Relaxed structures: Ba2AgZn3Sb4

In Ba2AgZn3Sb4, one Zn atom in 9 (4-fold site) was replaced by Al, In or Au. All runs used one cell of 30 atoms, in which the atoms and the lattice relaxed.

Ba2AgZn3Sb4 (C222), relaxed in PBEsol:
{"group": "C222", "cell": {"a": 7.032, "b": 7.044, "c": 10.35}, "sites": [["Ag", "2a", 0, 0, 0], ["Ba", "4k", 0.25, 0.25, 0.7573], ["Sb", "2c", 0, 0.5, 0.5], ["Sb", "2d", 0, 0, 0.5], ["Sb", "4k", 0.25, 0.25, 0.129], ["Zn", "2b", 0, 0.5, 0], ["Zn", "4k", 0.25, 0.25, 0.3831]]}

Al substituting for Zn (4-fold site) in Ba2AgZn3Sb4 (C222), 1 in 9, relaxed in PBEsol:
{"group": "C222", "cell": {"a": 7.109, "b": 21.132, "c": 10.31}, "sites": [["Ag", "2a", 0, 0, 0], ["Ag", "4g", 0, 0.3331, 0], ["Al", "2b", 0, 0.5, 0], ["Ba", "4k", 0.25, 0.25, 0.7558], ["Ba", "8l", 0.2456, 0.0846, 0.2455], ["Sb", "2c", 0, 0.5, 0.5], ["Sb", "2d", 0, 0, 0.5], ["Sb", "4h", 0, 0.1709, 0.5], ["Sb", "4h", 0, 0.3379, 0.5], ["Sb", "4k", 0.25, 0.25, 0.1293], ["Sb", "8l", 0.2484, 0.0841, 0.8721], ["Zn", "4g", 0, 0.1684, 0], ["Zn", "4k", 0.25, 0.25, 0.3848], ["Zn", "8l", 0.2443, 0.0832, 0.6151]]}

Al substituting for Zn (4-fold site) in Ba2AgZn3Sb4 (C222), 1 in 9, relaxed in r2SCAN (doubtful: the cells may differ in a second way, such as a distortion that only some of them made, so their differences needn't come from the stated change):
{"group": "C222", "cell": {"a": 7.192, "b": 21.578, "c": 10.419}, "sites": [["Ag", "2a", 0, 0, 0], ["Ag", "4g", 0, 0.3321, 0], ["Al", "2b", 0, 0.5, 0], ["Ba", "4k", 0.25, 0.25, 0.7532], ["Ba", "8l", 0.2432, 0.0849, 0.246], ["Sb", "2c", 0, 0.5, 0.5], ["Sb", "2d", 0, 0, 0.5], ["Sb", "4h", 0, 0.175, 0.5], ["Sb", "4h", 0, 0.3464, 0.5], ["Sb", "4k", 0.25, 0.25, 0.1312], ["Sb", "8l", 0.2481, 0.4168, 0.8718], ["Zn", "4g", 0, 0.1685, 0], ["Zn", "4k", 0.25, 0.25, 0.388], ["Zn", "8l", 0.2335, 0.0837, 0.6138]]}

In substituting for Zn (4-fold site) in Ba2AgZn3Sb4 (C222), 1 in 9, relaxed in PBEsol:
{"group": "C222", "cell": {"a": 7.139, "b": 21.173, "c": 10.368}, "sites": [["Ag", "2a", 0, 0, 0], ["Ag", "4g", 0, 0.3349, 0], ["Ba", "4k", 0.25, 0.25, 0.7511], ["Ba", "8l", 0.2484, 0.0846, 0.2462], ["In", "2b", 0, 0.5, 0], ["Sb", "2c", 0, 0.5, 0.5], ["Sb", "2d", 0, 0, 0.5], ["Sb", "4h", 0, 0.1723, 0.5], ["Sb", "4h", 0, 0.3396, 0.5], ["Sb", "4k", 0.25, 0.25, 0.1309], ["Sb", "8l", 0.2276, 0.0906, 0.8685], ["Zn", "4g", 0, 0.1738, 0], ["Zn", "4k", 0.25, 0.25, 0.3854], ["Zn", "8l", 0.2399, 0.084, 0.614]]}

In substituting for Zn (4-fold site) in Ba2AgZn3Sb4 (C222), 1 in 9, relaxed in r2SCAN (doubtful: the cells may differ in a second way, such as a distortion that only some of them made, so their differences needn't come from the stated change):
{"group": "C222", "cell": {"a": 7.259, "b": 21.491, "c": 10.511}, "sites": [["Ag", "2a", 0, 0, 0], ["Ag", "4g", 0, 0.3351, 0], ["Ba", "4k", 0.25, 0.25, 0.7486], ["Ba", "8l", 0.2471, 0.0844, 0.2468], ["In", "2b", 0, 0.5, 0], ["Sb", "2c", 0, 0.5, 0.5], ["Sb", "2d", 0, 0, 0.5], ["Sb", "4h", 0, 0.1768, 0.5], ["Sb", "4h", 0, 0.3472, 0.5], ["Sb", "4k", 0.25, 0.25, 0.1321], ["Sb", "8l", 0.2264, 0.0913, 0.8672], ["Zn", "4g", 0, 0.1739, 0], ["Zn", "4k", 0.25, 0.25, 0.3867], ["Zn", "8l", 0.2277, 0.0857, 0.6125]]}

Au substituting for Zn (4-fold site) in Ba2AgZn3Sb4 (C222), 1 in 9, relaxed in PBEsol:
{"group": "C222", "cell": {"a": 6.99, "b": 21.071, "c": 10.437}, "sites": [["Ag", "2a", 0, 0, 0], ["Ag", "4g", 0, 0.3335, 0], ["Au", "2b", 0, 0.5, 0], ["Ba", "4k", 0.25, 0.25, 0.7557], ["Ba", "8l", 0.2464, 0.418, 0.2409], ["Sb", "2c", 0, 0.5, 0.5], ["Sb", "2d", 0, 0, 0.5], ["Sb", "4h", 0, 0.168, 0.5], ["Sb", "4h", 0, 0.3347, 0.5], ["Sb", "4k", 0.25, 0.25, 0.1302], ["Sb", "8l", 0.2447, 0.0851, 0.8692], ["Zn", "4g", 0, 0.1671, 0], ["Zn", "4k", 0.25, 0.25, 0.3822], ["Zn", "8l", 0.2465, 0.0837, 0.6179]]}

Au substituting for Zn (4-fold site) in Ba2AgZn3Sb4 (C222), 1 in 9, relaxed in r2SCAN (doubtful: the cells may differ in a second way, such as a distortion that only some of them made, so their differences needn't come from the stated change):
{"group": "C222", "cell": {"a": 7.124, "b": 21.3, "c": 10.57}, "sites": [["Ag", "2a", 0, 0, 0], ["Ag", "4g", 0, 0.3333, 0], ["Au", "2b", 0, 0.5, 0], ["Ba", "4k", 0.25, 0.25, 0.7523], ["Ba", "8l", 0.2456, 0.4185, 0.241], ["Sb", "2c", 0, 0.5, 0.5], ["Sb", "2d", 0, 0, 0.5], ["Sb", "4h", 0, 0.1739, 0.5], ["Sb", "4h", 0, 0.3434, 0.5], ["Sb", "4k", 0.25, 0.25, 0.1324], ["Sb", "8l", 0.2419, 0.0861, 0.8678], ["Zn", "4g", 0, 0.1678, 0], ["Zn", "4k", 0.25, 0.25, 0.3848], ["Zn", "8l", 0.2328, 0.0848, 0.6162]]}
